Relaxed structures: LiBeAs

Films of LiBeAs with (100) faces were cut to different thicknesses. Each has the bulk's composition, and bare surfaces. The in-plane lattice was held at the bulk's, and all atoms relaxed.

The (100) surface of LiBeAs (P4/nmm), 5.6 Å film, relaxed in PBE (VASP):
9
Lattice="3.7469 0 0 0 6.2016 0 0 0 16.7551" pbc="T T F"
As 0 1.249 6.338
Li 0 3.947 6.673
Be 1.873 0.223 6.782
Be 0 0.091 8.378
Li 1.873 2.171 8.378
As 1.873 4.753 8.378
Be 1.873 0.223 9.973
Li 0 3.947 10.082
As 0 1.249 10.417

The (100) surface of LiBeAs (P4/nmm), 7.5 Å film, relaxed in PBE (VASP):
12
Lattice="3.7469 0 0 0 6.2016 0 0 0 18.6327" pbc="T T F"
As 0 1.367 6.437
Li 0 3.992 6.665
Be 1.873 0.292 6.79
Be 0 0.048 8.344
As 1.873 4.817 8.323
Li 1.873 2.192 8.433
Li 0 4.009 10.199
As 0 1.385 10.31
Be 1.873 6.154 10.289
Be 0 5.91 11.843
Li 1.873 2.209 11.968
As 1.873 4.834 12.196

The (100) surface of LiBeAs (P4/nmm), 9.4 Å film, relaxed in PBE (VASP):
15
Lattice="3.7469 0 0 0 6.2016 0 0 0 20.5103" pbc="T T F"
As 0 1.294 6.394
Li 0 3.945 6.674
Be 1.873 0.236 6.795
Be 0 0.027 8.339
Li 1.873 2.161 8.397
As 1.873 4.773 8.356
As 0 1.345 10.255
Li 0 4.049 10.255
Be 1.873 6.192 10.255
Li 1.873 2.161 12.114
Be 0 0.027 12.171
As 1.873 4.773 12.154
Be 1.873 0.236 13.715
Li 0 3.945 13.836
As 0 1.294 14.116

The (100) surface of LiBeAs (P4/nmm), 11.3 Å film, relaxed in PBE (VASP):
18
Lattice="3.7469 0 0 0 6.2016 0 0 0 22.3878" pbc="T T F"
As 0 1.363 6.442
Li 0 4.005 6.664
Be 1.873 0.289 6.806
As 1.873 4.817 8.337
Be 0 0.069 8.369
Li 1.873 2.214 8.413
Li 0 4.076 10.214
Be 1.873 0.023 10.252
As 0 1.395 10.293
As 1.873 4.807 12.095
Be 0 6.179 12.136
Li 1.873 2.125 12.174
Li 0 3.988 13.974
Be 1.873 6.133 14.019
As 0 1.384 14.051
Be 0 5.912 15.582
Li 1.873 2.197 15.724
As 1.873 4.839 15.946
